Relaxed structures: Ca2ScPt7P3

One point defect at a time was put into Ca2ScPt7P3: P vacancy (4-fold site); Pt vacancy (site 2 of 4). The perfect cell has 26 atoms. Its lattice was held, and the atoms relaxed.

A neutral P vacancy (4-fold site) in Ca2ScPt7P3 (I-4m2), 26-atom cell, relaxed in r2SCAN:
{"group": "C222", "cell": {"a": 5.713, "b": 27.15, "c": 5.713}, "sites": [["Ca", "8l", 0.2495, 0.4186, 0.7517], ["P", "2a", 0, 0, 0], ["P", "8l", 0.2467, 0.375, 0.2546], ["Pt", "4g", 0, 0.1733, 0], ["Pt", "4g", 0, 0.3261, 0], ["Pt", "4h", 0, 0.1743, 0.5], ["Pt", "4h", 0, 0.3238, 0.5], ["Pt", "4k", 0.25, 0.25, 0.2478], ["Pt", "8l", 0.242, 0.4615, 0.2619], ["Sc", "4k", 0.25, 0.25, 0.7516]]}

A neutral P vacancy (4-fold site) in Ca2ScPt7P3 (I-4m2), 26-atom cell, relaxed in PBEsol:
{"group": "C222", "cell": {"a": 5.677, "b": 26.992, "c": 5.677}, "sites": [["Ca", "8l", 0.2489, 0.0813, 0.7529], ["P", "2a", 0, 0, 0], ["P", "8l", 0.2459, 0.3762, 0.2551], ["Pt", "4g", 0, 0.173, 0], ["Pt", "4g", 0, 0.3262, 0], ["Pt", "4h", 0, 0.1742, 0.5], ["Pt", "4h", 0, 0.3241, 0.5], ["Pt", "4k", 0.25, 0.25, 0.2478], ["Pt", "8l", 0.2345, 0.464, 0.2689], ["Sc", "4k", 0.25, 0.25, 0.7514]]}

A neutral Pt vacancy (site 2 of 4) in Ca2ScPt7P3 (I-4m2), 26-atom cell, relaxed in r2SCAN:
25
Lattice="-4.0395 4.0395 0 -4.0395 -4.0395 0 2.0198 2.0198 13.5752" pbc="T T T"
Pt -2.02 -2.02 0.005
Pt -2.02 2.02 0.006
Pt -4.037 -2.02 2.035
Pt -6.059 0 1.997
Pt -2.02 0 1.997
Pt -4.042 2.02 2.035
P -2.02 -2.02 3.36
P -2.02 2.02 3.352
Ca -4.04 0 4.547
Ca 0 0 4.559
Pt -2.02 2.02 5.644
Pt -2.02 -2.02 5.651
P -6.03 -0.001 6.771
P -2.049 0.001 6.771
Pt -4.04 0 7.974
Ca -2.02 -2.02 8.987
Ca -2.02 2.02 8.986
P 0 0 10.217
P -4.04 0 10.263
Pt -4.04 2.023 11.549
Pt 0 2.017 11.549
Pt -2.013 0 11.573
Pt -2.027 4.04 11.573
Sc -2.02 -2.02 13.572
Sc -2.02 2.02 13.573

A neutral Pt vacancy (site 2 of 4) in Ca2ScPt7P3 (I-4m2), 26-atom cell, relaxed in PBEsol:
25
Lattice="-4.0146 4.0146 0 -4.0146 -4.0146 0 2.0073 2.0073 13.4962" pbc="T T T"
Pt -2.007 -2.007 0
Pt -2.007 2.007 0.002
Pt -4.013 -2.006 2.016
Pt -6.021 0 1.984
Pt -2.008 0 1.984
Pt -4.016 2.006 2.016
P -2.007 -2.007 3.348
P -2.007 2.007 3.341
Ca -4.015 0 4.535
Ca 0 0 4.518
Pt -2.007 -2.007 5.635
Pt -2.007 2.007 5.629
P -1.999 0.001 6.758
P -2.016 4.013 6.758
Pt -4.015 0 7.901
Ca -2.007 -2.007 8.94
Ca -2.007 2.007 8.94
P 0 0 10.131
P -4.015 0 10.188
Pt -1.999 0 11.502
Pt -4.015 2.012 11.479
Pt 0 2.002 11.479
Pt -2.015 4.015 11.502
Sc -2.007 -2.007 13.491
Sc -2.007 2.007 13.49
